Relaxed structures: MgTe

In MgTe, every Te atom was replaced by S or Se. Each began in the structure of MgTe, and the atoms and the lattice relaxed within its symmetry.

MgTe (P4/nmm), relaxed in HSE06+D3 (VASP) (doubtful: two programs disagree under rev-vdW-DF2):
{"group": "P4/nmm", "origin": 2, "cell": {"a": 4.734, "c": 5.563}, "sites": [["Mg", "2a", 0.25, 0.75, 0], ["Te", "2c", 0.25, 0.25, 0.7244]]}

MgTe (P4/nmm), relaxed in rev-vdW-DF2 (VASP) (doubtful: two programs disagree under rev-vdW-DF2):
{"group": "P4/nmm", "origin": 2, "cell": {"a": 4.795, "c": 5.362}, "sites": [["Mg", "2a", 0.25, 0.75, 0], ["Te", "2c", 0.25, 0.25, 0.7134]]}

MgTe (P4/nmm), relaxed in r2SCAN+D3(BJ) (VASP) (doubtful: two programs disagree under rev-vdW-DF2):
{"group": "P4/nmm", "origin": 2, "cell": {"a": 4.753, "c": 5.51}, "sites": [["Mg", "2a", 0.25, 0.75, 0], ["Te", "2c", 0.25, 0.25, 0.724]]}

MgS (P4/nmm), unstable to distortion according to a learned potential, relaxed in HSE06+D3 (VASP):
{"group": "P4/nmm", "origin": 2, "cell": {"a": 4.446, "c": 4.124}, "sites": [["Mg", "2a", 0.25, 0.75, 0], ["S", "2c", 0.25, 0.25, 0.7402]]}

MgS (P4/nmm), unstable to distortion according to a learned potential, relaxed in rev-vdW-DF2 (VASP):
{"group": "P4/nmm", "origin": 2, "cell": {"a": 4.473, "c": 4.055}, "sites": [["Mg", "2a", 0.25, 0.75, 0], ["S", "2c", 0.25, 0.25, 0.7302]]}

MgS (P4/nmm), unstable to distortion according to a learned potential, relaxed in r2SCAN+D3(BJ) (VASP):
{"group": "P4/nmm", "origin": 2, "cell": {"a": 4.449, "c": 4.061}, "sites": [["Mg", "2a", 0.25, 0.75, 0], ["S", "2c", 0.25, 0.25, 0.7369]]}

MgS (P4/nmm), unstable to distortion according to a learned potential, relaxed in vdW-DF-C09 (SIESTA) (doubtful: it relaxed to a cell whose proportions differ from the given one's by over 8%):
{"group": "P4/nmm", "origin": 2, "cell": {"a": 4.489, "c": 3.837}, "sites": [["Mg", "2a", 0.25, 0.75, 0], ["S", "2c", 0.25, 0.25, 0.7029]]}

MgSe (P4/nmm), unstable to distortion according to a learned potential, relaxed in HSE06+D3 (VASP) (doubtful: two programs disagree under rev-vdW-DF2):
{"group": "P4/nmm", "origin": 2, "cell": {"a": 4.587, "c": 4.487}, "sites": [["Mg", "2a", 0.25, 0.75, 0], ["Se", "2c", 0.25, 0.25, 0.7283]]}

MgSe (P4/nmm), unstable to distortion according to a learned potential, relaxed in rev-vdW-DF2 (VASP) (doubtful: two programs disagree under rev-vdW-DF2):
{"group": "P4/nmm", "origin": 2, "cell": {"a": 4.629, "c": 4.392}, "sites": [["Mg", "2a", 0.25, 0.75, 0], ["Se", "2c", 0.25, 0.25, 0.7174]]}

MgSe (P4/nmm), unstable to distortion according to a learned potential, relaxed in r2SCAN+D3(BJ) (VASP) (doubtful: two programs disagree under rev-vdW-DF2):
{"group": "P4/nmm", "origin": 2, "cell": {"a": 4.601, "c": 4.414}, "sites": [["Mg", "2a", 0.25, 0.75, 0], ["Se", "2c", 0.25, 0.25, 0.7266]]}

MgSe (P4/nmm), unstable to distortion according to a learned potential, relaxed in vdW-DF-C09 (SIESTA) (doubtful: it relaxed to a cell whose proportions differ from the given one's by over 8%):
{"group": "P4/nmm", "origin": 2, "cell": {"a": 4.663, "c": 4.158}, "sites": [["Mg", "2a", 0.25, 0.75, 0], ["Se", "2c", 0.25, 0.25, 0.6988]]}
